Computed properties of WMo3Ir2Pt2 (Pmm2)

The starting structure is that of MoIr (Pmma), with 1/2 of the Ir replaced by Pt and 1/4 of the Mo replaced by W in one ordered arrangement.

PBEsol: plane-wave DFT (VASP), gave the structure
PET-OMAD-S: machine-learned potential, relaxed for itself

Computing times, on virtual CPUs of a shared server
Method | k-points | One run
PBEsol (VASP) | 9×7×8 | 4.5 min on 1 CPU
PET-OMAD-S | n/a | under 1 s on 1 CPU
One run is the wall time to compute the 8-atom cell from scratch, at fixed geometry with those k-points, plus any analysis of its bands, orbitals and charges, which differs between methods.

The density of states is a broadened average over interpolated bands, and can be 20% or more from the value at the Fermi level itself.

Property | PBEsol | PET-OMAD-S
Formation energy (eV/atom) | −0.353 | −0.334
Volume per atom (Å³) | 14.73 | 14.74
Bulk modulus (GPa) | n/a | 307
Density of states at E_F (states/eV per atom) | 0.51 | n/a

It has no band gap in PBEsol.

At 0 K, PET-OMAD-S finds no imaginary vibration in a supercell of 64 atoms.

Orthorhombic, Pmm2 (No. 25), with a = 4.433 Å, b = 5.471 Å, c = 4.860 Å
Mo 1c (1/2, 0, 0.169), 1b (0, 1/2, 0.834), 1d (1/2, 1/2, 0.167)
W 1a (0, 0, 0.831)
Ir 2h (1/2, 0.251, 0.670)
Pt 2g (0, 0.250, 0.330)